Mg3CdH8 (Cmmm)

Mg3CdH8 was modelled from Mg3CdF8 (Cmmm; itself made from MgF2 by substitution) by replacing F by H.

Method
The geometry is from PBEsol (VASP, 520 eV cutoff) under symmetry constraints. Single-point runs followed with the hybrid HSE06@PBE (GPAW) and PBE (Quantum ESPRESSO). Values from the machine-learned potential SevenNet-0 follow a separate relaxation.

Computing times, on virtual CPUs of a shared server
Method | k-points | One run
PBEsol (VASP) | 5×5×4 | not given
PBE (Quantum ESPRESSO) | 5×5×4 | 2.9 min on 1 CPU
HSE06@PBE (GPAW) | 3×3×2 | not given
SevenNet-0 | n/a | under 1 s on 1 CPU
One run is the wall time to compute the 12-atom cell from scratch, at fixed geometry with those k-points, plus any analysis of its bands, orbitals and charges, which differs between methods.

In PBEsol, the conduction edge lies off the points of symmetry and was only roughly located, which at times puts the electron mass 10% or more off. In PBEsol, the valence edge lies off the points of symmetry and was only roughly located, which at times puts the hole mass 10% or more off.

Structure
{"space_group": "Cmmm (No. 65)", "abc_angstrom": [6.385, 6.473, 6.045], "angles": [90, 90, 90], "sites": [["H", "4g", 0.303, 0, 0], ["H", "8n", 0, 0.1999, 0.2455], ["H", "4h", 0.3073, 0, 0.5], ["Mg", "4l", 0, 0.5, 0.2473], ["Mg", "2a", 0, 0, 0], ["Cd", "2d", 0, 0, 0.5]]}

Mg has 6 H at 1.93 to 1.97 Å; Cd has 6 H at 1.96 to 2.01 Å.

Properties
Property | Method and value
Band gap (eV) | PBEsol gives 2.11, HSE06@PBE gives 3.37, PBE gives 2.31
Formation energy (eV/atom) | PBEsol gives −0.080, SevenNet-0 gives −0.083
Volume per atom (Å³) | PBEsol gives 10.41, SevenNet-0 gives 10.21
Bulk modulus (GPa) | SevenNet-0 gives 43
Harmonic-mean electron mass (m_e) | PBEsol gives 0.383
Harmonic-mean hole mass (m_e) | PBEsol gives 0.81

In PBEsol the gap is indirect; the valence edge is mainly H s; the conduction edge is mainly Cd s and Mg s. GLLB-SC in the program GPAW has no result, as it failed a test of convergence.

Stability
At 0 K, SevenNet-0 finds no imaginary vibration in a supercell of 48 atoms.